Relaxed structures: Be2CdZnTe3Se

Films of Be2CdZnTe3Se with (010) faces were cut to different thicknesses. Each has the bulk's composition, and bare surfaces. Indices refer to the conventional cell of the ordered crystal (Cm). The in-plane lattice was held at the bulk's, and all atoms relaxed.

The (010) surface of Be2CdZnTe3Se (Cm), 4.1 Å film, relaxed in PBEsol:
16
Lattice="7.2003 -0.0001 0 -2.1142 13.3429 0 0 0 15.0546" pbc="T T F"
Te 6.128 3.991 5.987
Te 3.409 7.761 6.083
Te 1.163 0.476 6.585
Se 1.052 10.627 6.684
Cd 3.849 5.188 6.916
Be 1.467 8.577 7.196
Zn 6.252 1.774 7.284
Be 0.41 4.969 7.524
Be -0.647 11.641 7.53
Zn 5.195 8.445 7.771
Be 2.525 1.906 7.859
Cd 2.792 11.859 8.138
Se 2.109 3.956 8.37
Te 0.106 7.148 8.47
Te 4.466 1.09 8.972
Te 5.071 10.662 9.067

The (010) surface of Be2CdZnTe3Se (Cm), 6.2 Å film, relaxed in PBEsol:
24
Lattice="7.2003 -0.0001 0 -2.1142 13.3429 0 0 0 17.1092" pbc="T T F"
Te 3.462 7.749 6.265
Te 1.478 0.678 6.424
Te 6.339 4.271 6.366
Se 1.113 10.624 6.354
Zn 6.435 1.783 6.929
Cd 3.779 5.102 6.883
Be 1.374 8.595 7.002
Be -0.607 11.714 7.006
Te 4.625 0.91 8.555
Be 2.276 1.63 8.555
Se 2.152 3.887 8.555
Be 0.108 4.83 8.555
Te 0.047 7.342 8.555
Zn 4.708 8.189 8.555
Te 5.039 10.801 8.555
Cd 2.317 11.486 8.555
Be 1.374 8.595 10.107
Be -0.607 11.714 10.103
Zn 6.435 1.783 10.18
Cd 3.779 5.102 10.226
Te 1.478 0.678 10.685
Te 6.339 4.271 10.743
Te 3.462 7.749 10.844
Se 1.113 10.624 10.756

The (010) surface of Be2CdZnTe3Se (Cm), 8.2 Å film, relaxed in PBEsol:
32
Lattice="7.2003 -0.0001 0 -2.1142 13.3429 0 0 0 19.1638" pbc="T T F"
Te 3.535 7.788 6.199
Te 6.342 4.272 6.303
Se 1.101 10.629 6.341
Te 1.412 0.67 6.423
Zn 6.403 1.815 7.015
Cd 3.846 5.176 6.978
Be 1.477 8.63 7.036
Be -0.583 11.731 7.093
Be 0.172 4.883 8.411
Zn 4.9 8.253 8.382
Cd 2.405 11.498 8.441
Be 2.257 1.665 8.482
Se 2.18 3.912 8.537
Te 4.588 0.927 8.607
Te 0.19 7.374 8.599
Te 5.122 10.849 8.699
Te 6.179 4.178 10.465
Te 1.247 0.702 10.564
Te 3.531 7.598 10.556
Se 1.123 10.583 10.626
Cd 3.462 4.827 10.723
Be 1.199 8.337 10.682
Zn 5.957 1.582 10.782
Be -0.885 11.555 10.753
Be 2.534 1.958 12.127
Be 0.474 5.06 12.071
Zn 5.346 8.486 12.149
Cd 2.788 11.847 12.186
Te 0.355 7.341 12.741
Se 2.158 3.957 12.822
Te 5.285 10.944 12.861
Te 4.592 1.116 12.965

The (010) surface of Be2CdZnTe3Se (Cm), 10.3 Å film, relaxed in PBEsol:
40
Lattice="7.2003 -0.0001 0 -2.1142 13.3429 0 0 0 21.2184" pbc="T T F"
Te 3.53 7.798 6.228
Se 1.132 10.638 6.341
Te 1.476 0.694 6.436
Te 6.37 4.321 6.371
Zn 6.464 1.842 6.963
Cd 3.846 5.187 6.97
Be 1.467 8.637 7.043
Be -0.557 11.742 7.054
Zn 4.867 8.258 8.439
Te 4.642 0.952 8.528
Be 2.31 1.674 8.517
Se 2.185 3.913 8.518
Be 0.179 4.899 8.508
Cd 2.415 11.527 8.461
Te 0.16 7.383 8.594
Te 5.122 10.858 8.623
Te 1.357 0.718 10.609
Zn 6.088 1.608 10.609
Te 6.256 4.225 10.609
Cd 3.516 4.821 10.609
Te 3.503 7.612 10.609
Be 1.17 8.367 10.609
Se 1.129 10.6 10.609
Be -0.868 11.582 10.609
Te 0.16 7.383 12.624
Te 5.122 10.858 12.595
Te 4.642 0.952 12.69
Be 2.31 1.674 12.701
Se 2.185 3.913 12.701
Be 0.179 4.899 12.71
Zn 4.867 8.258 12.78
Cd 2.415 11.527 12.758
Cd 3.846 5.187 14.249
Be 1.467 8.637 14.176
Be -0.557 11.742 14.164
Zn 6.464 1.842 14.255
Te 1.476 0.694 14.782
Te 6.37 4.321 14.847
Se 1.132 10.638 14.877
Te 3.53 7.798 14.99
